Relaxed structures: Ga3V3N8

Biaxial strain was applied to Ga3V3N8 in the (0001) plane. Positive strain is tensile. The atoms and the rest of the lattice relaxed, so that the only stress is the imposed one.

Ga3V3N8 (P-6), -2% biaxial strain in the (0001) plane, relaxed in PBEsol (Quantum ESPRESSO):
{"group": "P-6", "cell": {"a": 7.975, "c": 3.184}, "sites": [["Ga", "3k", 0.1613, 0.4081, 0.5], ["N", "1d", "1/3", "2/3", 0.5], ["N", "1e", "2/3", "1/3", 0], ["N", "3j", 0.0065, 0.3114, 0], ["N", "3k", 0.3335, 0.2982, 0.5], ["V", "3j", 0.4037, 0.2413, 0]]}

Ga3V3N8 (P-6), -1% biaxial strain in the (0001) plane, relaxed in PBEsol (Quantum ESPRESSO):
{"group": "P-6", "cell": {"a": 8.056, "c": 3.158}, "sites": [["Ga", "3k", 0.1641, 0.4092, 0.5], ["N", "1d", "1/3", "2/3", 0.5], ["N", "1e", "2/3", "1/3", 0], ["N", "3j", 0.0069, 0.313, 0], ["N", "3k", 0.3329, 0.2968, 0.5], ["V", "3j", 0.4045, 0.239, 0]]}

Ga3V3N8 (P-6), +1% biaxial strain in the (0001) plane, relaxed in PBEsol (Quantum ESPRESSO):
{"group": "P-6", "cell": {"a": 8.219, "c": 3.113}, "sites": [["Ga", "3k", 0.2557, 0.0912, 0.5], ["N", "1b", 0, 0, 0.5], ["N", "1c", "1/3", "2/3", 0], ["N", "3j", 0.3512, 0.0257, 0], ["N", "3k", 0.3721, 0.3711, 0.5], ["V", "3j", 0.0726, 0.5681, 0]]}

Ga3V3N8 (P-6), +2% biaxial strain in the (0001) plane, relaxed in PBEsol (Quantum ESPRESSO):
{"group": "P-6", "cell": {"a": 8.3, "c": 3.091}, "sites": [["Ga", "3k", 0.1708, 0.4119, 0.5], ["N", "1d", "1/3", "2/3", 0.5], ["N", "1e", "2/3", "1/3", 0], ["N", "3j", 0.0081, 0.3164, 0], ["N", "3k", 0.3324, 0.2936, 0.5], ["V", "3j", 0.4067, 0.2329, 0]]}

Ga3V3N8 (P-6), +2% biaxial strain in the (0001) plane, other dimensions held, relaxed in PBEsol (Quantum ESPRESSO):
{"group": "P-6", "cell": {"a": 8.3, "c": 3.134}, "sites": [["Ga", "3k", 0.1713, 0.4112, 0.5], ["N", "1d", "1/3", "2/3", 0.5], ["N", "1e", "2/3", "1/3", 0], ["N", "3j", 0.0095, 0.3168, 0], ["N", "3k", 0.3332, 0.2919, 0.5], ["V", "3j", 0.4059, 0.2319, 0]]}
